Relaxed structures: W3MoO12

In W3MoO12, one O atom in 24 (site 4 of 5) was replaced by N, F or Cl. All runs used one cell of 32 atoms, in which the atoms and the lattice relaxed.

F substituting for O (site 4 of 5) in W3MoO12 (Amm2), 1 in 24, relaxed in PBEsol (Quantum ESPRESSO):
{"group": "Imm2", "cell": {"a": 10.627, "b": 10.631, "c": 7.818}, "sites": [["F", "2a", 0, 0, 0.496], ["Mo", "2a", 0, 0, 0.7514], ["Mo", "2b", 0, 0.5, 0.2137], ["O", "2a", 0, 0, 0.9962], ["O", "2b", 0, 0.5, 0.4913], ["O", "2b", 0, 0.5, 0.9927], ["O", "8e", 0.1239, 0.1239, 0.2549], ["O", "8e", 0.1241, 0.124, 0.7489], ["O", "8e", 0.1252, 0.3749, 0.7479], ["O", "8e", 0.1252, 0.3747, 0.2459], ["O", "8e", 0.2489, 0.2478, 0.0039], ["W", "2a", 0, 0, 0.2268], ["W", "2b", 0, 0.5, 0.7141], ["W", "8e", 0.2494, 0.25, 0.2779]]}

Cl substituting for O (site 4 of 5) in W3MoO12 (Amm2), 1 in 24, relaxed in PBEsol (Quantum ESPRESSO) (doubtful):
{"group": "Imm2", "cell": {"a": 10.536, "b": 10.545, "c": 8.4}, "sites": [["Cl", "2a", 0, 0, 0.4952], ["Mo", "2a", 0, 0, 0.768], ["Mo", "2b", 0, 0.5, 0.2063], ["O", "2a", 0, 0, 0.9928], ["O", "2b", 0, 0.5, 0.0034], ["O", "2b", 0, 0.5, 0.501], ["O", "8e", 0.1248, 0.1247, 0.2316], ["O", "8e", 0.1252, 0.1253, 0.7703], ["O", "8e", 0.1253, 0.3743, 0.247], ["O", "8e", 0.1254, 0.375, 0.748], ["O", "8e", 0.2388, 0.2396, 0.4948], ["W", "2a", 0, 0, 0.2037], ["W", "2b", 0, 0.5, 0.7059], ["W", "8e", 0.2477, 0.2484, 0.2892]]}
